Relaxed structures: MgZn4O5

In MgZn4O5, every O atom was replaced by S or Te. Each began in the structure of MgZn4O5, and the atoms and the lattice relaxed within its symmetry.

MgZn4O5 (I-4m2), relaxed in r2SCAN (our DFT code):
{"group": "I-4m2", "cell": {"a": 3.228, "c": 22.647}, "sites": [["Mg", "2b", 0, 0, 0.5], ["O", "2d", 0, 0.5, 0.75], ["O", "4f", 0, 0.5, 0.1499], ["O", "4f", 0, 0.5, 0.5493], ["Zn", "4e", 0, 0, 0.0998], ["Zn", "4e", 0, 0, 0.3]]}

MgZn4O5 (I-4m2), relaxed in LDA (VASP):
{"group": "I-4m2", "cell": {"a": 3.198, "c": 22.365}, "sites": [["Mg", "2b", 0, 0, 0.5], ["O", "2d", 0, 0.5, 0.75], ["O", "4f", 0, 0.5, 0.15], ["O", "4f", 0, 0.5, 0.5496], ["Zn", "4e", 0, 0, 0.0998], ["Zn", "4e", 0, 0, 0.3]]}

MgZn4O5 (I-4m2), relaxed in r2SCAN+rVV10 (our DFT code):
{"group": "I-4m2", "cell": {"a": 3.219, "c": 22.575}, "sites": [["Mg", "2b", 0, 0, 0.5], ["O", "2d", 0, 0.5, 0.75], ["O", "4f", 0, 0.5, 0.15], ["O", "4f", 0, 0.5, 0.5494], ["Zn", "4e", 0, 0, 0.0998], ["Zn", "4e", 0, 0, 0.3]]}

MgZn4O5 (I-4m2), relaxed in MS-PBEl (VASP):
{"group": "I-4m2", "cell": {"a": 3.262, "c": 22.958}, "sites": [["Mg", "2b", 0, 0, 0.5], ["O", "2d", 0, 0.5, 0.75], ["O", "4f", 0, 0.5, 0.1495], ["O", "4f", 0, 0.5, 0.5488], ["Zn", "4e", 0, 0, 0.0993], ["Zn", "4e", 0, 0, 0.3004]]}

MgZn4S5 (I-4m2), relaxed in r2SCAN (our DFT code):
{"group": "I-4m2", "cell": {"a": 3.845, "c": 27.28}, "sites": [["Mg", "2b", 0, 0, 0.5], ["S", "2d", 0, 0.5, 0.75], ["S", "4f", 0, 0.5, 0.1523], ["S", "4f", 0, 0.5, 0.5543], ["Zn", "4e", 0, 0, 0.1034], ["Zn", "4e", 0, 0, 0.2989]]}

MgZn4S5 (I-4m2), relaxed in PBEsol (our DFT code):
{"group": "I-4m2", "cell": {"a": 3.822, "c": 27.165}, "sites": [["Mg", "2b", 0, 0, 0.5], ["S", "2d", 0, 0.5, 0.75], ["S", "4f", 0, 0.5, 0.1525], ["S", "4f", 0, 0.5, 0.5549], ["Zn", "4e", 0, 0, 0.1037], ["Zn", "4e", 0, 0, 0.2987]]}

MgZn4S5 (I-4m2), relaxed in LDA (VASP):
{"group": "I-4m2", "cell": {"a": 3.786, "c": 26.924}, "sites": [["Mg", "2b", 0, 0, 0.5], ["S", "2d", 0, 0.5, 0.75], ["S", "4f", 0, 0.5, 0.1525], ["S", "4f", 0, 0.5, 0.555], ["Zn", "4e", 0, 0, 0.1038], ["Zn", "4e", 0, 0, 0.2987]]}

MgZn4S5 (I-4m2), relaxed in r2SCAN+rVV10 (our DFT code):
{"group": "I-4m2", "cell": {"a": 3.83, "c": 27.19}, "sites": [["Mg", "2b", 0, 0, 0.5], ["S", "2d", 0, 0.5, 0.75], ["S", "4f", 0, 0.5, 0.1524], ["S", "4f", 0, 0.5, 0.5544], ["Zn", "4e", 0, 0, 0.1035], ["Zn", "4e", 0, 0, 0.2988]]}

MgZn4Te5 (I-4m2), relaxed in PBEsol (our DFT code):
{"group": "I-4m2", "cell": {"a": 4.331, "c": 30.853}, "sites": [["Mg", "2b", 0, 0, 0.5], ["Te", "2d", 0, 0.5, 0.75], ["Te", "4f", 0, 0.5, 0.1529], ["Te", "4f", 0, 0.5, 0.5556], ["Zn", "4e", 0, 0, 0.1042], ["Zn", "4e", 0, 0, 0.2986]]}

MgZn4Te5 (I-4m2), relaxed in LDA (VASP):
{"group": "I-4m2", "cell": {"a": 4.29, "c": 30.575}, "sites": [["Mg", "2b", 0, 0, 0.5], ["Te", "2d", 0, 0.5, 0.75], ["Te", "4f", 0, 0.5, 0.1529], ["Te", "4f", 0, 0.5, 0.5558], ["Zn", "4e", 0, 0, 0.1044], ["Zn", "4e", 0, 0, 0.2986]]}

MgZn4Te5 (I-4m2), relaxed in r2SCAN+rVV10 (our DFT code):
{"group": "I-4m2", "cell": {"a": 4.341, "c": 30.9}, "sites": [["Mg", "2b", 0, 0, 0.5], ["Te", "2d", 0, 0.5, 0.75], ["Te", "4f", 0, 0.5, 0.1527], ["Te", "4f", 0, 0.5, 0.5552], ["Zn", "4e", 0, 0, 0.104], ["Zn", "4e", 0, 0, 0.2986]]}

MgZn4Te5 (I-4m2), relaxed in MS-PBEl (VASP):
{"group": "I-4m2", "cell": {"a": 4.395, "c": 31.092}, "sites": [["Mg", "2b", 0, 0, 0.5], ["Te", "2d", 0, 0.5, 0.75], ["Te", "4f", 0, 0.5, 0.1528], ["Te", "4f", 0, 0.5, 0.5555], ["Zn", "4e", 0, 0, 0.1042], ["Zn", "4e", 0, 0, 0.2986]]}
